Relaxed structures: V3W2Al

In V3W2Al, every V atom was replaced by Ti, Nb or Mo. Each began in the structure of V3W2Al, and the atoms and the lattice relaxed within its symmetry.

V3W2Al (P4/mmm), relaxed in BEEF-vdW (VASP):
{"group": "P4/mmm", "cell": {"a": 3.141, "c": 8.898}, "sites": [["Al", "1d", 0.5, 0.5, 0.5], ["V", "1a", 0, 0, 0], ["V", "2g", 0, 0, 0.3318], ["W", "2h", 0.5, 0.5, 0.1738]]}

V3W2Al (P4/mmm), relaxed in r2SCAN+SOC (our DFT code):
{"group": "P4/mmm", "cell": {"a": 3.123, "c": 8.853}, "sites": [["Al", "1d", 0.5, 0.5, 0.5], ["V", "1a", 0, 0, 0], ["V", "2g", 0, 0, 0.3307], ["W", "2h", 0.5, 0.5, 0.1736]]}

V3W2Al (P4/mmm), relaxed in HISS (our DFT code):
{"group": "P4/mmm", "cell": {"a": 3.112, "c": 8.757}, "sites": [["Al", "1d", 0.5, 0.5, 0.5], ["V", "1a", 0, 0, 0], ["V", "2g", 0, 0, 0.3325], ["W", "2h", 0.5, 0.5, 0.1737]]}

V3W2Al (P4/mmm), relaxed in WC (SIESTA):
{"group": "P4/mmm", "cell": {"a": 3.116, "c": 8.853}, "sites": [["Al", "1d", 0.5, 0.5, 0.5], ["V", "1a", 0, 0, 0], ["V", "2g", 0, 0, 0.3299], ["W", "2h", 0.5, 0.5, 0.1732]]}

Ti3W2Al (P4/mmm), relaxed in PBEsol (our DFT code):
{"group": "P4/mmm", "cell": {"a": 3.203, "c": 9.189}, "sites": [["Al", "1d", 0.5, 0.5, 0.5], ["Ti", "1a", 0, 0, 0], ["Ti", "2g", 0, 0, 0.3245], ["W", "2h", 0.5, 0.5, 0.1714]]}

Ti3W2Al (P4/mmm), relaxed in BEEF-vdW (VASP):
{"group": "P4/mmm", "cell": {"a": 3.241, "c": 9.269}, "sites": [["Al", "1d", 0.5, 0.5, 0.5], ["Ti", "1a", 0, 0, 0], ["Ti", "2g", 0, 0, 0.3262], ["W", "2h", 0.5, 0.5, 0.1717]]}

Ti3W2Al (P4/mmm), relaxed in r2SCAN+SOC (our DFT code):
{"group": "P4/mmm", "cell": {"a": 3.23, "c": 9.241}, "sites": [["Al", "1d", 0.5, 0.5, 0.5], ["Ti", "1a", 0, 0, 0], ["Ti", "2g", 0, 0, 0.324], ["W", "2h", 0.5, 0.5, 0.1716]]}

Ti3W2Al (P4/mmm), relaxed in HSE06 (our DFT code):
{"group": "P4/mmm", "cell": {"a": 3.231, "c": 9.229}, "sites": [["Al", "1d", 0.5, 0.5, 0.5], ["Ti", "1a", 0, 0, 0], ["Ti", "2g", 0, 0, 0.3215], ["W", "2h", 0.5, 0.5, 0.1724]]}

Ti3W2Al (P4/mmm), relaxed in HISS (our DFT code):
{"group": "P4/mmm", "cell": {"a": 3.233, "c": 9.183}, "sites": [["Al", "1d", 0.5, 0.5, 0.5], ["Ti", "1a", 0, 0, 0], ["Ti", "2g", 0, 0, 0.3211], ["W", "2h", 0.5, 0.5, 0.1725]]}

Ti3W2Al (P4/mmm), relaxed in WC (SIESTA):
{"group": "P4/mmm", "cell": {"a": 3.211, "c": 9.219}, "sites": [["Al", "1d", 0.5, 0.5, 0.5], ["Ti", "1a", 0, 0, 0], ["Ti", "2g", 0, 0, 0.3241], ["W", "2h", 0.5, 0.5, 0.1712]]}

Nb3W2Al (P4/mmm), relaxed in PBEsol (our DFT code):
{"group": "P4/mmm", "cell": {"a": 3.278, "c": 9.217}, "sites": [["Al", "1d", 0.5, 0.5, 0.5], ["Nb", "1a", 0, 0, 0], ["Nb", "2g", 0, 0, 0.3336], ["W", "2h", 0.5, 0.5, 0.1738]]}

Nb3W2Al (P4/mmm), relaxed in BEEF-vdW (VASP):
{"group": "P4/mmm", "cell": {"a": 3.315, "c": 9.304}, "sites": [["Al", "1d", 0.5, 0.5, 0.5], ["Nb", "1a", 0, 0, 0], ["Nb", "2g", 0, 0, 0.3346], ["W", "2h", 0.5, 0.5, 0.1742]]}

Nb3W2Al (P4/mmm), relaxed in r2SCAN+SOC (our DFT code):
{"group": "P4/mmm", "cell": {"a": 3.301, "c": 9.28}, "sites": [["Al", "1d", 0.5, 0.5, 0.5], ["Nb", "1a", 0, 0, 0], ["Nb", "2g", 0, 0, 0.3336], ["W", "2h", 0.5, 0.5, 0.1742]]}

Nb3W2Al (P4/mmm), relaxed in HSE06 (our DFT code):
{"group": "P4/mmm", "cell": {"a": 3.29, "c": 9.267}, "sites": [["Al", "1d", 0.5, 0.5, 0.5], ["Nb", "1a", 0, 0, 0], ["Nb", "2g", 0, 0, 0.333], ["W", "2h", 0.5, 0.5, 0.1748]]}

Nb3W2Al (P4/mmm), relaxed in HISS (our DFT code):
{"group": "P4/mmm", "cell": {"a": 3.285, "c": 9.263}, "sites": [["Al", "1d", 0.5, 0.5, 0.5], ["Nb", "1a", 0, 0, 0], ["Nb", "2g", 0, 0, 0.3328], ["W", "2h", 0.5, 0.5, 0.175]]}

Nb3W2Al (P4/mmm), relaxed in WC (SIESTA):
{"group": "P4/mmm", "cell": {"a": 3.287, "c": 9.244}, "sites": [["Al", "1d", 0.5, 0.5, 0.5], ["Nb", "1a", 0, 0, 0], ["Nb", "2g", 0, 0, 0.3336], ["W", "2h", 0.5, 0.5, 0.1737]]}

Mo3W2Al (P4/mmm), relaxed in PBEsol (our DFT code):
{"group": "P4/mmm", "cell": {"a": 3.143, "c": 9.325}, "sites": [["Al", "1d", 0.5, 0.5, 0.5], ["Mo", "1a", 0, 0, 0], ["Mo", "2g", 0, 0, 0.3294], ["W", "2h", 0.5, 0.5, 0.1693]]}

Mo3W2Al (P4/mmm), relaxed in BEEF-vdW (VASP):
{"group": "P4/mmm", "cell": {"a": 3.182, "c": 9.396}, "sites": [["Al", "1d", 0.5, 0.5, 0.5], ["Mo", "1a", 0, 0, 0], ["Mo", "2g", 0, 0, 0.3306], ["W", "2h", 0.5, 0.5, 0.1699]]}

Mo3W2Al (P4/mmm), relaxed in r2SCAN+SOC (our DFT code):
{"group": "P4/mmm", "cell": {"a": 3.166, "c": 9.335}, "sites": [["Al", "1d", 0.5, 0.5, 0.5], ["Mo", "1a", 0, 0, 0], ["Mo", "2g", 0, 0, 0.3299], ["W", "2h", 0.5, 0.5, 0.1701]]}

Mo3W2Al (P4/mmm), relaxed in HSE06 (our DFT code):
{"group": "P4/mmm", "cell": {"a": 3.167, "c": 9.235}, "sites": [["Al", "1d", 0.5, 0.5, 0.5], ["Mo", "1a", 0, 0, 0], ["Mo", "2g", 0, 0, 0.3303], ["W", "2h", 0.5, 0.5, 0.171]]}

Mo3W2Al (P4/mmm), relaxed in HISS (our DFT code):
{"group": "P4/mmm", "cell": {"a": 3.208, "c": 8.92}, "sites": [["Al", "1d", 0.5, 0.5, 0.5], ["Mo", "1a", 0, 0, 0], ["Mo", "2g", 0, 0, 0.3389], ["W", "2h", 0.5, 0.5, 0.1741]]}

Mo3W2Al (P4/mmm), relaxed in WC (SIESTA):
{"group": "P4/mmm", "cell": {"a": 3.156, "c": 9.36}, "sites": [["Al", "1d", 0.5, 0.5, 0.5], ["Mo", "1a", 0, 0, 0], ["Mo", "2g", 0, 0, 0.329], ["W", "2h", 0.5, 0.5, 0.1693]]}

Nb3W2Al (P4/mmm), held on the lattice of V3W2Al, relaxed in r2SCAN (our DFT code):
{"group": "P4/mmm", "cell": {"a": 3.123, "c": 8.862}, "sites": [["Al", "1d", 0.5, 0.5, 0.5], ["Nb", "1a", 0, 0, 0], ["Nb", "2g", 0, 0, 0.3388], ["W", "2h", 0.5, 0.5, 0.1743]]}

Nb3W2Al (P4/mmm), held on the lattice of V3W2Al, relaxed in PBEsol (our DFT code):
{"group": "P4/mmm", "cell": {"a": 3.105, "c": 8.824}, "sites": [["Al", "1d", 0.5, 0.5, 0.5], ["Nb", "1a", 0, 0, 0], ["Nb", "2g", 0, 0, 0.3386], ["W", "2h", 0.5, 0.5, 0.1739]]}

Nb3W2Al (P4/mmm), held on the lattice of V3W2Al, relaxed in BEEF-vdW (VASP):
{"group": "P4/mmm", "cell": {"a": 3.141, "c": 8.898}, "sites": [["Al", "1d", 0.5, 0.5, 0.5], ["Nb", "1a", 0, 0, 0], ["Nb", "2g", 0, 0, 0.3395], ["W", "2h", 0.5, 0.5, 0.1743]]}

Nb3W2Al (P4/mmm), held on the lattice of V3W2Al, relaxed in r2SCAN+SOC (our DFT code):
{"group": "P4/mmm", "cell": {"a": 3.123, "c": 8.853}, "sites": [["Al", "1d", 0.5, 0.5, 0.5], ["Nb", "1a", 0, 0, 0], ["Nb", "2g", 0, 0, 0.3388], ["W", "2h", 0.5, 0.5, 0.1743]]}

Nb3W2Al (P4/mmm), held on the lattice of V3W2Al, relaxed in HSE06 (our DFT code):
{"group": "P4/mmm", "cell": {"a": 3.117, "c": 8.812}, "sites": [["Al", "1d", 0.5, 0.5, 0.5], ["Nb", "1a", 0, 0, 0], ["Nb", "2g", 0, 0, 0.3392], ["W", "2h", 0.5, 0.5, 0.1748]]}

Nb3W2Al (P4/mmm), held on the lattice of V3W2Al, relaxed in HISS (our DFT code):
{"group": "P4/mmm", "cell": {"a": 3.112, "c": 8.758}, "sites": [["Al", "1d", 0.5, 0.5, 0.5], ["Nb", "1a", 0, 0, 0], ["Nb", "2g", 0, 0, 0.34], ["W", "2h", 0.5, 0.5, 0.1752]]}

Nb3W2Al (P4/mmm), held on the lattice of V3W2Al, relaxed in WC (SIESTA):
{"group": "P4/mmm", "cell": {"a": 3.116, "c": 8.853}, "sites": [["Al", "1d", 0.5, 0.5, 0.5], ["Nb", "1a", 0, 0, 0], ["Nb", "2g", 0, 0, 0.3389], ["W", "2h", 0.5, 0.5, 0.174]]}
